Relaxed structures: Pd2ZnSi2

In Pd2ZnSi2, a fraction x of the Pd atoms was replaced by Ag. Every composition used one cell of 10 atoms with 4 of these sites, and the atoms and the lattice relaxed.

Pd2ZnSi2 (C2/m), relaxed in r2SCAN (our DFT code):
{"group": "C2/m", "cell": {"a": 5.508, "b": 6.934, "c": 4.382, "beta": 107.16}, "sites": [["Pd", "4g", 0, 0.2011, 0], ["Si", "4i", 0.1197, 0.5, 0.7814], ["Zn", "2c", 0, 0, 0.5]]}

Pd2ZnSi2 (C2/m), relaxed in PBEsol (our DFT code):
{"group": "C2/m", "cell": {"a": 5.464, "b": 6.885, "c": 4.407, "beta": 108.21}, "sites": [["Pd", "4g", 0, 0.2016, 0], ["Si", "4i", 0.117, 0.5, 0.7806], ["Zn", "2c", 0, 0, 0.5]]}

Pd2ZnSi2 (C2/m), relaxed in r2SCAN+D3(BJ)-ATM (our DFT code):
{"group": "C2/m", "cell": {"a": 5.484, "b": 6.916, "c": 4.366, "beta": 107.22}, "sites": [["Pd", "4g", 0, 0.2012, 0], ["Si", "4i", 0.1193, 0.5, 0.7808], ["Zn", "2c", 0, 0, 0.5]]}

Pd2ZnSi2 (C2/m), relaxed in mBEEF (VASP):
{"group": "C2/m", "cell": {"a": 5.47, "b": 6.869, "c": 4.404, "beta": 108.29}, "sites": [["Pd", "4g", 0, 0.2021, 0], ["Si", "4i", 0.1173, 0.5, 0.7797], ["Zn", "2c", 0, 0, 0.5]]}

Pd2ZnSi2 (C2/m), relaxed in HSE06 (our DFT code):
{"group": "C2/m", "cell": {"a": 5.535, "b": 6.932, "c": 4.419, "beta": 109.34}, "sites": [["Pd", "4g", 0, 0.2013, 0], ["Si", "4i", 0.1179, 0.5, 0.786], ["Zn", "2c", 0, 0, 0.5]]}

Pd2ZnSi2 (C2/m), relaxed in HSE12 (our DFT code):
{"group": "C2/m", "cell": {"a": 5.532, "b": 6.93, "c": 4.404, "beta": 109.28}, "sites": [["Pd", "4g", 0, 0.2012, 0], ["Si", "4i", 0.1186, 0.5, 0.7868], ["Zn", "2c", 0, 0, 0.5]]}

AgPd3Zn2Si4 (C2), relaxed in PBEsol (our DFT code):
{"group": "C2", "cell": {"a": 9.005, "b": 6.904, "c": 5.468, "beta": 108.01}, "sites": [["Ag", "2b", 0, 0.7055, 0.5], ["Pd", "2a", 0, 0.2008, 0], ["Pd", "2a", 0, 0.797, 0], ["Pd", "2b", 0, 0.3074, 0.5], ["Si", "4c", 0.1127, 0.0126, 0.7342], ["Si", "4c", 0.1155, 0.4952, 0.217], ["Zn", "4c", 0.2414, 0.9868, 0.2667]]}

AgPd3Zn2Si4 (C2), relaxed in HSE12 (our DFT code):
{"group": "C2", "cell": {"a": 9.016, "b": 6.928, "c": 5.531, "beta": 108.03}, "sites": [["Ag", "2b", 0, 0.7075, 0.5], ["Pd", "2a", 0, 0.2009, 0], ["Pd", "2a", 0, 0.7965, 0], ["Pd", "2b", 0, 0.3083, 0.5], ["Si", "4c", 0.113, 0.0152, 0.7377], ["Si", "4c", 0.1149, 0.4945, 0.2168], ["Zn", "4c", 0.2401, 0.9837, 0.2696]]}

AgPdZnSi2 (C2), relaxed in r2SCAN (our DFT code):
{"group": "C2", "cell": {"a": 5.482, "b": 7.004, "c": 4.537, "beta": 104.77}, "sites": [["Ag", "2a", 0, 0.2058, 0], ["Pd", "2a", 0, 0.8055, 0], ["Si", "4c", 0.1104, 0.5099, 0.761], ["Zn", "2b", 0, 0.9689, 0.5]]}

AgPdZnSi2 (C2), relaxed in PBEsol (our DFT code):
{"group": "C2", "cell": {"a": 5.42, "b": 6.96, "c": 4.554, "beta": 105.79}, "sites": [["Ag", "2a", 0, 0.2055, 0], ["Pd", "2a", 0, 0.8059, 0], ["Si", "4c", 0.1068, 0.5094, 0.7629], ["Zn", "2b", 0, 0.9698, 0.5]]}

AgPdZnSi2 (C2), relaxed in r2SCAN+D3(BJ)-ATM (our DFT code):
{"group": "C2", "cell": {"a": 5.454, "b": 6.982, "c": 4.52, "beta": 104.75}, "sites": [["Ag", "2a", 0, 0.2055, 0], ["Pd", "2a", 0, 0.8052, 0], ["Si", "4c", 0.1101, 0.5095, 0.7606], ["Zn", "2b", 0, 0.9703, 0.5]]}

AgPdZnSi2 (C2), relaxed in HSE06 (our DFT code):
{"group": "C2", "cell": {"a": 5.494, "b": 7.008, "c": 4.585, "beta": 106.28}, "sites": [["Ag", "2a", 0, 0.2073, 0], ["Pd", "2a", 0, 0.8068, 0], ["Si", "4c", 0.1071, 0.5116, 0.7625], ["Zn", "2b", 0, 0.9628, 0.5]]}

AgPdZnSi2 (C2), relaxed in HSE12 (our DFT code):
{"group": "C2", "cell": {"a": 5.489, "b": 7.002, "c": 4.575, "beta": 106.14}, "sites": [["Ag", "2a", 0, 0.2073, 0], ["Pd", "2a", 0, 0.8069, 0], ["Si", "4c", 0.1074, 0.5118, 0.7621], ["Zn", "2b", 0, 0.9622, 0.5]]}

Ag3PdZn2Si4 (C2), unstable to distortion according to a learned potential, relaxed in PBEsol (our DFT code):
{"group": "C2", "cell": {"a": 9.378, "b": 6.99, "c": 5.499, "beta": 109.54}, "sites": [["Ag", "2a", 0, 0.1969, 0], ["Ag", "2a", 0, 0.7965, 0], ["Ag", "2b", 0, 0.7099, 0.5], ["Pd", "2b", 0, 0.3069, 0.5], ["Si", "4c", 0.1222, 0.4944, 0.2454], ["Si", "4c", 0.1234, 0.0159, 0.7176], ["Zn", "4c", 0.2399, 0.4846, 0.778]]}

Ag3PdZn2Si4 (C2), unstable to distortion according to a learned potential, relaxed in HSE12 (our DFT code):
{"group": "C2", "cell": {"a": 9.56, "b": 7.024, "c": 5.486, "beta": 108.12}, "sites": [["Ag", "2a", 0, 0.2056, 0], ["Ag", "2a", 0, 0.7924, 0], ["Ag", "2b", 0, 0.7113, 0.5], ["Pd", "2b", 0, 0.3131, 0.5], ["Si", "4c", 0.1188, 0.0219, 0.7098], ["Si", "4c", 0.1372, 0.4959, 0.2679], ["Zn", "4c", 0.2349, 0.471, 0.8007]]}

Ag2ZnSi2 (C2/m), relaxed in r2SCAN (our DFT code):
{"group": "C2/m", "cell": {"a": 5.512, "b": 7.054, "c": 4.751, "beta": 103.87}, "sites": [["Ag", "4g", 0, 0.2075, 0], ["Si", "4i", 0.1187, 0.5, 0.7338], ["Zn", "2c", 0, 0, 0.5]]}

Ag2ZnSi2 (C2/m), relaxed in PBEsol (our DFT code):
{"group": "C2/m", "cell": {"a": 5.434, "b": 7.024, "c": 4.708, "beta": 104.03}, "sites": [["Ag", "4g", 0, 0.2017, 0], ["Si", "4i", 0.1063, 0.5, 0.7443], ["Zn", "2c", 0, 0, 0.5]]}

Ag2ZnSi2 (C2/m), relaxed in r2SCAN+D3(BJ)-ATM (our DFT code):
{"group": "C2/m", "cell": {"a": 5.484, "b": 7.033, "c": 4.721, "beta": 103.73}, "sites": [["Ag", "4g", 0, 0.2062, 0], ["Si", "4i", 0.1164, 0.5, 0.7355], ["Zn", "2c", 0, 0, 0.5]]}

Ag2ZnSi2 (C2/m), relaxed in mBEEF (VASP):
{"group": "C2/m", "cell": {"a": 5.463, "b": 7.069, "c": 4.726, "beta": 104.57}, "sites": [["Ag", "4g", 0, 0.2056, 0], ["Si", "4i", 0.1112, 0.5, 0.7403], ["Zn", "2c", 0, 0, 0.5]]}

Ag2ZnSi2 (C2/m), relaxed in HSE06 (our DFT code):
{"group": "C2/m", "cell": {"a": 5.525, "b": 7.079, "c": 4.79, "beta": 104.68}, "sites": [["Ag", "4g", 0, 0.206, 0], ["Si", "4i", 0.113, 0.5, 0.7368], ["Zn", "2c", 0, 0, 0.5]]}

Ag2ZnSi2 (C2/m), relaxed in HSE12 (our DFT code):
{"group": "C2/m", "cell": {"a": 5.526, "b": 7.07, "c": 4.79, "beta": 104.74}, "sites": [["Ag", "4g", 0, 0.2066, 0], ["Si", "4i", 0.1145, 0.5, 0.7353], ["Zn", "2c", 0, 0, 0.5]]}
